Relaxed structures: RuNi2Cu

Films of RuNi2Cu with (11-20) faces were cut to different thicknesses. Each has the bulk's composition, and bare surfaces. The in-plane lattice was held at the bulk's, and all atoms relaxed.

RuNi2Cu (P-6m2), relaxed in PBEsol:
{"group": "P-6m2", "cell": {"a": 2.564, "c": 8.095}, "sites": [["Cu", "1b", 0, 0, 0.5], ["Ni", "2h", "1/3", "2/3", 0.2513], ["Ru", "1a", 0, 0, 0]]}

The (11-20) surface of RuNi2Cu (P-6m2), 3.8 Å film, spin-polarized, relaxed in PBEsol:
12
Lattice="8.0944 0 0 0 4.4413 0 0 0 15.5641" pbc="T T F"
Ni 2.008 0.792 6.639
Ni 6.086 0.792 6.639
Ru 0 2.153 6.592
Cu 4.047 2.206 6.583
Ni 2.07 2.994 7.782
Ni 6.025 2.994 7.782
Ru 0 4.354 7.782
Cu 4.047 4.419 7.782
Ni 2.008 0.792 8.925
Ni 6.086 0.792 8.925
Ru 0 2.153 8.972
Cu 4.047 2.206 8.982

The (11-20) surface of RuNi2Cu (P-6m2), 5.1 Å film, spin-polarized, relaxed in PBEsol:
16
Lattice="8.0944 0 0 0 4.4413 0 0 0 16.8461" pbc="T T F"
Ru 0 2.205 6.584
Cu 4.047 2.186 6.64
Ni 1.997 0.791 6.661
Ni 6.098 0.791 6.661
Ru 0 4.378 7.716
Cu 4.047 4.42 7.724
Ni 2.054 2.978 7.768
Ni 6.04 2.978 7.768
Ni 2.054 0.757 9.078
Ni 6.04 0.757 9.078
Ru 0 2.157 9.13
Cu 4.047 2.199 9.122
Ni 1.997 3.012 10.185
Ni 6.098 3.012 10.185
Cu 4.047 4.406 10.206
Ru 0 4.426 10.263

The (11-20) surface of RuNi2Cu (P-6m2), 6.4 Å film, relaxed in PBEsol:
20
Lattice="8.0944 0 0 0 4.4413 0 0 0 18.1282" pbc="T T F"
Ru 0 2.181 6.575
Cu 4.047 2.195 6.628
Ni 2.029 0.792 6.676
Ni 6.066 0.792 6.676
Ru 0 4.395 7.692
Ni 2.047 2.979 7.785
Ni 6.047 2.979 7.785
Cu 4.047 4.415 7.787
Ni 2.001 0.743 9.064
Ni 6.094 0.743 9.064
Ru 0 2.23 9.064
Cu 4.047 2.202 9.064
Ni 2.047 2.979 10.343
Ni 6.047 2.979 10.343
Cu 4.047 4.415 10.342
Ru 0 4.395 10.436
Ni 2.029 0.792 11.452
Ni 6.066 0.792 11.452
Cu 4.047 2.195 11.5
Ru 0 2.181 11.553

The (11-20) surface of RuNi2Cu (P-6m2), 7.7 Å film, relaxed in PBEsol:
24
Lattice="8.0944 0 0 0 4.4413 0 0 0 19.4102" pbc="T T F"
Ru 0 2.183 6.599
Ni 2.037 0.797 6.667
Ni 6.058 0.797 6.667
Cu 4.047 2.21 6.654
Ru 0 4.398 7.66
Ni 2.047 2.98 7.813
Ni 6.047 2.98 7.813
Cu 4.047 4.421 7.788
Ni 2.017 0.735 9.063
Ni 6.078 0.735 9.063
Ru 0 2.206 9.082
Cu 4.047 2.208 9.108
Ni 2.017 2.956 10.347
Ni 6.078 2.956 10.347
Ru 0 4.426 10.329
Cu 4.047 4.428 10.303
Ni 2.047 0.759 11.597
Ni 6.047 0.759 11.597
Cu 4.047 2.2 11.622
Ru 0 2.178 11.751
Ni 2.037 3.017 12.743
Ni 6.058 3.017 12.743
Ru 0 4.403 12.812
Cu 4.047 4.43 12.757
